Trigonal In2Al4As3P3 from first principles

In2Al4As3P3 was derived from InAl2Sb3 (P3m1; itself made from AlSb by substitution) by replacing Sb by As, then replacing 50% of the As by P in an ordered pattern.

The geometry is from PBEsol (GPAW, 550 eV cutoff) under symmetry constraints. Single-point runs followed with the hybrid HSE06 (VASP) and r2SCAN (VASP). Values from the machine-learned potential PET-OMat-S follow a separate relaxation.

Computing times, on virtual CPUs of a shared server
Method | k-points | One run
PBEsol (GPAW) | 8×8×2 | 3 min on 2 CPUs
r2SCAN (VASP) | 8×8×2 | not given
HSE06 (VASP) | 4×4×1 | not given
PET-OMat-S | n/a | under 1 s on 1 CPU
One run is the wall time to compute the 12-atom cell from scratch, at fixed geometry with those k-points, plus any analysis of its bands, orbitals and charges, which differs between methods.

The formation energy's elemental references include orthorhombic P.

The crystal is trigonal (P3m1). Its primitive cell in POSCAR format:
In2Al4As3P3
1.0
4.0198 0 0
-2.0099 3.4812 0
0 0 19.9191
Al In P As
4 2 3 3
Direct
0.6667 0.3333 0.9912
0.6667 0.3333 0.3305
0 0 0.8359
0.6667 0.3333 0.6702
0 0 0.1676
0 0 0.507
0 0 0.2953
0 0 0.6347
0 0 0.9555
0.6667 0.3333 0.1143
0.6667 0.3333 0.4537
0.6667 0.3333 0.7942

In has 3 As at 2.55 and 1 P at 2.54 Å.

At 0 K, PET-OMat-S finds no imaginary vibration in a supercell of 48 atoms. Its PBEsol energy of mixing from InAl2As3 and InAl2P3 in the P3m1 structure is +14 meV/atom.

Property | Method and value
Band gap (eV) | PBEsol gives 0.89, HSE06 gives 1.66, r2SCAN gives 1.31
Formation energy (eV/atom) | PBEsol gives −0.369, PET-OMat-S gives −0.402
Volume per atom (Å³) | PBEsol gives 23.23, PET-OMat-S gives 23.96
Bulk modulus (GPa) | PET-OMat-S gives 65
Harmonic-mean electron mass (m_e) | PBEsol gives 0.403
Harmonic-mean hole mass (m_e) | PBEsol gives 0.24

In PBEsol the gap is indirect; the valence edge is mainly As p.